HfSnZr2O6S2 (Fmm2)

This crystal was built from HfZrO3S (Pmm2; itself made from HfO2 by substitution) by replacing 50% of the Hf by Sn in an ordered pattern.

How was it computed?
We optimised the atoms and lattice with plane-wave PBEsol in our DFT code, keeping the symmetry. We then ran the hybrid PBE0 (our DFT code) and r2SCAN (VASP) on the result. For comparison we relaxed it with the machine-learned potential MACE-MPA-0.

Computing times, on virtual CPUs of a shared Intel Xeon (Granite Rapids) server
Method | k-points | One run
PBEsol (our DFT code) | 5×5×5 | 2.4 min on 1 CPU
r2SCAN (VASP) | 5×5×5 | not given
PBE0 (our DFT code) | 3×3×3 | 1.9 min on 4 CPUs
MACE-MPA-0 | n/a | under 1 s on 1 CPU
One run is the wall time to compute the 12-atom cell from scratch, at fixed geometry with those k-points, plus any analysis of its bands, orbitals and charges, which differs between methods.

The formation energy's elemental references include the S8 molecule.

Where are the atoms?
The crystal is orthorhombic, Fmm2 (No. 42), with a = 7.253 Å, b = 7.525 Å, c = 12.712 Å. Its sites are O 8c (0, 0.258, 0.4497), 8c (0, 0.269, 0.1553), 8d (0.226, 0, 0.0850); S 8d (0.223, 0, 0.3383); Zr 8b (1/4, 1/4, 0.0110); Sn 4a (0, 0, 0.7379); Hf 4a (0, 0, 0.1836). Hf has 4 O at 2.05 to 2.07 and 2 S at 2.55 Å; Zr has 4 O at 1.97 to 2.11 Å; Sn has 2 O at 2.03 and 2 S at 2.38 Å.

What is known of its stability?
At 0 K, PBEsol finds almost no stiffness against one strain.

What does the calculation predict?
Band gap (eV): PBEsol gives 1.88, PBE0 gives 3.87, r2SCAN gives 2.38
Formation energy (eV/atom): PBEsol gives −2.519, MACE-MPA-0 gives −2.567
Volume per atom (Å³): PBEsol gives 14.45, MACE-MPA-0 gives 15.03
Harmonic-mean electron mass (m_e): PBEsol gives 0.532, r2SCAN gives 0.574
Harmonic-mean hole mass (m_e): PBEsol gives 2.38, r2SCAN gives 2.37

In PBEsol the gap is indirect; the valence edge is mainly S p and O p.